Relaxed structures: Se

In pure Se, one Se atom in 27 was replaced by S, As or Bi. All runs used one cell of 27 atoms, in which the atoms and the lattice relaxed.

S substituting for Se in Se (P3121), 1 in 27, relaxed in PBE+D3(BJ) (VASP):
27
Lattice="-6.1199 3.5522 -5.1078 -0.0163 7.0761 5.1078 6.0881 3.515 -5.0952" pbc="T T T"
S -0.453 7.8 -8.502
Se -0.518 6.213 -6.863
Se 3.019 3.533 -5.093
Se -1.052 3.569 -5.108
Se -3.092 7.096 -5.108
Se 0.992 7.072 -5.118
Se -1.083 10.612 -5.101
Se -5.134 3.548 -5.045
Se -2.555 4.44 -3.396
Se 1.502 4.41 -3.399
Se -0.52 7.946 -3.408
Se 3.541 7.93 -3.394
Se -4.598 7.973 -3.402
Se -2.596 11.502 -3.404
Se 1.501 11.464 -3.394
Se -2.541 2.685 -1.7
Se 1.509 2.666 -1.692
Se -4.597 6.221 -1.708
Se -0.526 6.197 -1.7
Se 3.542 6.181 -1.702
Se 1.502 9.726 -1.684
Se -2.593 9.764 -1.693
Se -1.032 3.54 0.009
Se -3.082 7.079 -0.009
Se 0.988 7.071 0.007
Se -0.53 7.94 1.715
Se -0.529 6.194 3.425

As substituting for Se in Se (P3121), 1 in 27, relaxed in PBE+D3(BJ) (VASP):
27
Lattice="-6.0119 3.5315 -5.0776 -0.0525 6.9722 5.0776 6.0754 3.5076 -5.1722" pbc="T T T"
As -0.523 8.025 -8.547
Se -0.513 6.193 -6.884
Se -2.979 7.021 -5.108
Se 1.018 7.049 -5.149
Se -0.972 10.527 -5.133
Se -5.016 3.593 -5.038
Se 3.264 3.611 -5.003
Se 3.504 7.932 -3.469
Se 1.551 11.314 -3.469
Se -2.474 4.353 -3.431
Se 1.59 4.388 -3.417
Se -4.557 7.842 -3.426
Se -0.482 7.894 -3.428
Se -2.495 11.343 -3.412
Se -4.721 6.003 -1.84
Se 3.485 6.148 -1.769
Se 1.565 9.618 -1.761
Se -2.529 2.626 -1.71
Se 1.511 2.611 -1.736
Se -0.517 6.119 -1.741
Se -2.502 9.564 -1.727
Se -1.017 3.548 0.003
Se -3.062 6.947 -0.005
Se 1.008 7 -0.025
Se -0.982 10.441 -0.039
Se -0.546 7.858 1.662
Se -0.564 6.135 3.383
